Relaxed structures from a DFT study of Ru on B's site in BAs (F-43m)

They can include metastable forms, forms that only their symmetry keeps from distorting, and reference structures, such as a clean host or a free molecule. Many lattices were held, and may come from another functional.

A supercell with the defect (32 As, 31 B and 1 Ru atoms, charge +1), relaxed in r2SCAN:
64
Lattice="0 9.573 0 -9.573 0 0 0 0 9.573" pbc="T T T"
B -4.787 0 0.003
Ru 0 0 0.002
B -2.427 2.427 0.013
B -4.787 4.787 0.003
B 0 4.787 0.003
B -7.146 7.146 0.013
As -3.596 1.196 1.198
As -5.965 3.608 1.205
As -1.196 3.596 1.198
As -8.377 5.977 1.198
As -3.608 5.965 1.205
As -5.977 8.377 1.198
As -8.251 1.322 1.324
As -1.322 8.252 1.324
B -2.427 0.01 2.43
B -4.784 2.394 2.397
B -0.01 2.427 2.43
B -7.179 4.789 2.397
B -2.394 4.784 2.397
B -9.563 7.146 2.43
B -4.789 7.179 2.397
B -7.146 9.563 2.43
As -5.965 1.202 3.611
As -1.196 1.196 3.599
As -8.371 3.608 3.611
As -3.59 3.59 3.593
As -5.983 5.983 3.593
As -1.202 5.965 3.611
As -8.377 8.377 3.599
As -3.608 8.371 3.611
B -4.787 0 4.789
B 0 0 4.789
B -7.179 2.394 4.792
B -2.394 2.394 4.787
B -4.787 4.787 4.789
B 0 4.787 4.789
B -7.179 7.179 4.787
B -2.394 7.179 4.792
As -8.377 1.196 5.979
As -3.608 1.202 5.967
As -5.983 3.59 5.986
As -1.202 3.608 5.967
As -8.371 5.965 5.967
As -3.59 5.983 5.986
As -5.965 8.371 5.967
As -1.196 8.377 5.979
B -7.146 0.01 7.148
B -9.563 2.427 7.148
B -0.01 7.146 7.148
B -2.428 9.563 7.148
B -4.789 2.394 7.182
B -7.179 4.784 7.182
B -2.394 4.789 7.182
B -4.784 7.179 7.182
As -1.322 1.322 8.254
As -8.251 8.251 8.254
As -5.977 1.196 8.38
As -8.377 3.596 8.38
As -3.608 3.608 8.374
As -5.965 5.965 8.374
As -1.196 5.977 8.38
As -3.596 8.377 8.38
B -7.146 2.428 9.565
B -2.427 7.146 9.565

A supercell with the defect (108 As, 107 B and 1 Ru atoms, charge +1), relaxed in r2SCAN:
216
Lattice="0 14.3596 0 -14.3596 0 0 0 0 14.3596" pbc="T T T"
B -9.566 0 0
B -4.793 0 0
Ru 0 0 0
B -7.18 2.396 0
B -2.432 2.432 0.009
B -4.801 4.802 0.004
B 0 4.793 0
B -11.964 7.18 0
B -7.18 7.18 0
B -2.396 7.18 0
B -9.558 9.558 0.004
B 0 9.567 0
B -11.927 11.928 0.009
B -7.18 11.964 0
As -8.373 1.198 1.198
As -3.601 1.196 1.197
As -10.742 3.618 1.204
As -5.987 3.593 1.198
As -1.197 3.601 1.197
As -13.162 5.987 1.198
As -8.37 5.989 1.199
As -3.593 5.986 1.198
As -10.767 8.373 1.198
As -5.99 8.37 1.199
As -1.198 8.373 1.198
As -3.618 10.741 1.204
As -13.163 10.758 1.197
As -8.373 10.766 1.198
As -10.759 13.163 1.197
As -5.987 13.161 1.198
As -13.036 1.323 1.324
As -1.324 13.036 1.324
B -7.18 0 2.396
B -2.432 0.01 2.432
B -9.564 2.397 2.396
B -4.791 2.396 2.395
B -0.009 2.432 2.432
B -11.963 4.795 2.396
B -7.179 4.789 2.395
B -2.395 4.791 2.395
B -9.57 7.181 2.395
B -4.789 7.179 2.395
B 0 7.18 2.396
B -11.964 9.569 2.395
B -7.18 9.571 2.395
B -2.396 9.565 2.396
B -14.35 11.928 2.432
B -9.569 11.964 2.395
B -4.795 11.963 2.396
B -11.927 14.35 2.432
As -10.742 1.203 3.618
As -5.987 1.198 3.593
As -1.197 1.196 3.601
As -13.156 3.618 3.618
As -8.372 3.594 3.594
As -3.59 3.59 3.59
As -10.766 5.987 3.594
As -5.983 5.983 3.592
As -1.198 5.986 3.593
As -13.162 8.373 3.593
As -8.377 8.376 3.592
As -3.594 8.372 3.594
As -1.204 10.741 3.618
As -10.77 10.769 3.59
As -5.988 10.765 3.594
As -13.163 13.163 3.601
As -8.373 13.161 3.593
As -3.618 13.156 3.618
B -4.801 0.004 4.801
B 0 0 4.793
B -11.963 2.397 4.795
B -7.179 2.395 4.789
B -2.395 2.396 4.79
B -9.571 4.788 4.788
B -4.786 4.787 4.786
B -0.004 4.802 4.801
B -11.964 7.181 4.789
B -7.18 7.18 4.787
B -2.395 7.179 4.789
B -14.356 9.558 4.801
B -9.573 9.573 4.786
B -4.788 9.572 4.788
B -11.964 11.964 4.79
B -7.18 11.965 4.789
B -2.396 11.963 4.795
B -9.558 14.356 4.801
As -13.162 1.198 5.987
As -8.37 1.199 5.99
As -3.593 1.198 5.987
As -10.766 3.594 5.988
As -5.983 3.592 5.983
As -1.198 3.593 5.987
As -13.161 5.989 5.99
As -8.376 5.984 5.984
As -3.592 5.983 5.983
As -10.768 8.376 5.983
As -5.984 8.375 5.984
As -1.199 8.37 5.99
As -13.162 10.766 5.987
As -8.377 10.767 5.983
As -3.594 10.765 5.988
As -10.767 13.161 5.987
As -5.99 13.161 5.99
As -1.198 13.161 5.987
B -11.964 0 7.18
B -7.18 0 7.18
B -2.396 0 7.18
B -9.57 2.395 7.18
B -4.789 2.395 7.179
B 0 2.396 7.18
B -11.964 4.789 7.18
B -7.18 4.788 7.18
B -2.395 4.789 7.179
B -9.572 7.18 7.18
B -4.787 7.18 7.18
B 0 7.18 7.18
B -11.964 9.571 7.179
B -7.18 9.572 7.18
B -2.395 9.571 7.18
B -9.57 11.965 7.179
B -4.789 11.965 7.18
B 0 11.964 7.18
As -10.767 1.198 8.373
As -5.99 1.199 8.37
As -1.198 1.198 8.373
As -13.162 3.593 8.373
As -8.377 3.592 8.377
As -3.594 3.594 8.372
As -10.768 5.983 8.377
As -5.984 5.984 8.376
As -1.199 5.989 8.37
As -13.161 8.37 8.37
As -8.376 8.375 8.376
As -3.592 8.376 8.377
As -10.766 10.765 8.372
As -5.983 10.767 8.377
As -1.198 10.766 8.373
As -13.162 13.161 8.373
As -8.37 13.161 8.37
As -3.593 13.161 8.373
B -9.558 0.004 9.558
B 0 0 9.566
B -11.964 2.396 9.569
B -7.18 2.395 9.57
B -2.396 2.397 9.564
B -14.356 4.802 9.558
B -9.573 4.787 9.573
B -4.788 4.788 9.571
B -11.964 7.179 9.57
B -7.18 7.18 9.572
B -2.395 7.181 9.57
B -9.571 9.572 9.571
B -4.786 9.573 9.573
B -0.004 9.558 9.558
B -11.963 11.963 9.564
B -7.179 11.965 9.57
B -2.395 11.964 9.569
B -4.801 14.356 9.558
As -3.618 1.203 10.742
As -1.204 3.618 10.742
As -13.156 10.741 10.742
As -10.742 13.156 10.742
As -13.163 1.196 10.759
As -8.373 1.198 10.767
As -10.77 3.59 10.77
As -5.988 3.594 10.766
As -13.162 5.986 10.767
As -8.377 5.983 10.768
As -3.594 5.987 10.766
As -10.766 8.372 10.766
As -5.983 8.376 10.768
As -1.198 8.373 10.767
As -8.372 10.765 10.766
As -3.59 10.769 10.77
As -5.987 13.161 10.767
As -1.197 13.163 10.759
B -11.927 0.01 11.927
B -14.35 2.432 11.927
B -0.009 11.928 11.927
B -2.432 14.35 11.927
B -7.18 0 11.964
B -9.569 2.396 11.964
B -4.795 2.397 11.963
B -11.964 4.791 11.964
B -7.18 4.789 11.964
B -2.396 4.795 11.963
B -9.57 7.179 11.964
B -4.789 7.181 11.964
B 0 7.18 11.964
B -11.963 9.565 11.963
B -7.179 9.571 11.964
B -2.395 9.569 11.964
B -9.564 11.963 11.963
B -4.791 11.964 11.964
As -1.324 1.323 13.036
As -13.036 13.036 13.036
As -10.759 1.196 13.163
As -5.987 1.198 13.162
As -13.163 3.601 13.163
As -8.373 3.593 13.162
As -3.618 3.618 13.156
As -10.767 5.986 13.162
As -5.99 5.989 13.161
As -1.198 5.987 13.162
As -13.162 8.373 13.162
As -8.37 8.37 13.161
As -3.593 8.373 13.162
As -10.742 10.741 13.156
As -5.987 10.766 13.162
As -1.197 10.758 13.163
As -8.373 13.161 13.162
As -3.601 13.163 13.163
B -11.927 2.432 14.35
B -2.432 11.928 14.35
B -9.558 4.802 14.356
B -4.801 9.558 14.356

A supercell with the defect (32 As, 31 B and 1 Ru atoms, charge +1), relaxed in HSE06 with r2SCAN's correction to the forces for the k-mesh:
64
Lattice="0 9.5368 0 -9.5368 0 0 0 0 9.5368" pbc="T T T"
B -2.417 2.418 0.011
B -4.767 4.769 -0.001
B -7.118 7.12 0.011
As -3.584 1.19 1.193
As -5.943 3.594 1.198
As -1.192 3.582 1.192
As -3.595 5.941 1.198
As -8.347 5.953 1.193
As -5.955 8.344 1.193
As -8.219 1.318 1.32
As -1.318 8.219 1.318
B -2.417 0.011 2.417
B -4.765 2.386 2.384
B -0.011 2.419 2.417
B -7.151 4.772 2.384
B -2.384 4.767 2.384
B -9.526 7.12 2.417
B -4.77 7.153 2.384
B -7.118 9.526 2.417
As -5.943 1.197 3.595
As -1.193 1.19 3.584
As -8.34 3.593 3.595
As -3.577 3.575 3.578
As -1.198 5.941 3.595
As -5.962 5.959 3.578
As -8.347 8.344 3.584
As -3.595 8.338 3.595
B -4.767 0.001 4.767
B 0.001 0.001 4.767
B -7.151 2.386 4.769
B -2.384 2.386 4.765
B -4.767 4.77 4.767
B 0.001 4.769 4.767
B -7.151 7.153 4.765
B -2.384 7.153 4.77
As -3.595 1.197 5.943
As -1.198 3.594 5.943
As -8.34 5.942 5.943
As -5.943 8.339 5.943
As -8.346 1.19 5.955
As -5.961 3.575 5.962
As -3.577 5.959 5.962
As -1.192 8.344 5.955
B -7.117 0.012 7.117
B -9.525 2.419 7.117
B -0.011 7.12 7.118
B -2.417 9.525 7.118
B -4.769 2.386 7.151
B -7.151 4.767 7.151
B -2.384 4.772 7.151
B -4.765 7.153 7.151
As -1.32 1.318 8.218
As -8.219 8.217 8.218
As -5.955 1.19 8.346
As -8.346 3.582 8.346
As -3.595 3.593 8.34
As -5.944 5.942 8.34
As -1.193 5.953 8.347
As -3.584 8.344 8.347
Ru -9.534 0.002 9.534
B -4.768 0.001 9.536
B -7.117 2.419 9.525
B -9.536 4.769 9.536
B -2.417 7.12 9.526

A supercell with the defect (32 As, 31 B and 1 Ru atoms, charge +1), relaxed in PBEsol with r2SCAN's correction to the forces for the k-mesh:
64
Lattice="0 9.5552 0 -9.5552 0 0 0 0 9.5552" pbc="T T T"
B -2.421 2.423 0.011
B -4.777 4.778 -0.001
B -7.132 7.134 0.011
Ru -0.003 9.553 0.002
As -3.59 1.192 1.194
As -5.955 3.6 1.202
As -1.194 3.589 1.194
As -8.363 5.965 1.194
As -3.602 5.953 1.202
As -5.967 8.361 1.194
As -8.238 1.318 1.318
As -1.323 8.233 1.322
B -2.422 0.013 2.422
B -4.774 2.39 2.388
B -0.011 2.423 2.421
B -7.165 4.781 2.388
B -2.388 4.776 2.388
B -9.542 7.133 2.422
B -4.779 7.167 2.388
B -7.132 9.544 2.421
As -5.955 1.2 3.602
As -1.194 1.192 3.59
As -8.355 3.601 3.602
As -3.584 3.582 3.584
As -5.973 5.971 3.584
As -1.202 5.953 3.603
As -8.363 8.361 3.59
As -3.603 8.353 3.603
B -9.554 0.001 4.776
B -4.777 0.001 4.777
B -7.165 2.39 4.779
B -2.388 2.39 4.774
B -4.777 4.779 4.777
B 0.001 4.778 4.777
B -7.165 7.167 4.774
B -2.388 7.167 4.779
As -8.363 1.192 5.966
As -3.602 1.2 5.954
As -5.973 3.582 5.973
As -1.202 3.6 5.955
As -8.355 5.953 5.954
As -3.584 5.971 5.973
As -5.955 8.354 5.955
As -1.194 8.361 5.966
B -7.131 0.013 7.131
B -9.542 2.424 7.131
B -0.011 7.134 7.132
B -2.421 9.544 7.132
B -4.779 2.39 7.165
B -7.165 4.776 7.165
B -2.388 4.781 7.165
B -4.774 7.167 7.165
As -1.319 1.318 8.237
As -8.237 8.237 8.237
As -5.967 1.192 8.363
As -8.363 3.589 8.363
As -3.602 3.601 8.355
As -5.955 5.953 8.355
As -1.194 5.965 8.363
As -3.59 8.361 8.363
B -7.131 2.424 9.542
B -2.422 7.133 9.542
B -4.777 0.001 9.554
B -9.554 4.779 9.554
